Cubic BaCu3Ru4O12 from first principles

This crystal was modelled from SrCu3Ru4O12 (Im-3) by replacing Sr by Ba.

The geometry is from PBE (Quantum ESPRESSO, 45 Ry cutoff) under symmetry constraints. Single-point runs followed with LDA+U (VASP; U = 4 eV on Cu d). Values from the machine-learned potential SevenNet-l3i5 follow a separate relaxation.

Computing times, on virtual CPUs of a shared server
Method | k-points | One run
PBE (Quantum ESPRESSO) | 6×6×6 | 3.7 min on 16 CPUs
LDA+U (VASP) | 6×6×6 | not given
LAK (VASP) | 6×6×6 | not given
SevenNet-l3i5 | n/a | 2.4 s on 1 CPU
One run is the wall time to compute the 20-atom cell from scratch, at fixed geometry with those k-points, plus any analysis of its bands, orbitals and charges, which differs between methods.

PBE often misses the gap of magnetic compounds like this one. The spins were started parallel, and another order may lie lower.

The crystal is cubic (Im-3). Its primitive cell in extended XYZ format, in Å:
20
Lattice="-3.7718 3.7718 3.7718 3.7718 -3.7718 3.7718 3.7718 3.7718 -3.7718" pbc="T T T"
O 1.4 2.42 3.772
O 0 2.372 1.352
O -1.4 2.42 3.772
O 2.372 1.352 0
O 2.42 3.772 1.4
O 3.772 1.4 2.42
O 3.772 -1.4 2.42
O 1.352 0 2.372
O 1.352 0 5.172
O 5.172 1.352 0
O 0 5.172 1.352
O 2.42 3.772 -1.4
Cu 3.772 0 0
Cu 0 0 3.772
Cu 0 3.772 0
Ba 0 0 0
Ru 1.886 1.886 1.886
Ru -1.886 1.886 1.886
Ru 1.886 1.886 -1.886
Ru 1.886 -1.886 1.886

Property | Method and value
Formation energy (eV/atom) | PBE gives −1.016, SevenNet-l3i5 gives −1.008
Spin moment per atom (μB) | PBE gives 0.17, LDA+U gives 0.01
Volume per atom (Å³) | PBE gives 10.73, SevenNet-l3i5 gives 10.83
Bulk modulus (GPa) | SevenNet-l3i5 gives 205

It has no band gap in PBE, and the states at the Fermi level are mainly Ru d and O p. LAK in the program VASP disagrees on the spin moment per atom, giving 0.40 μB.

At 0 K, SevenNet-l3i5 finds no imaginary vibration at the zone centre.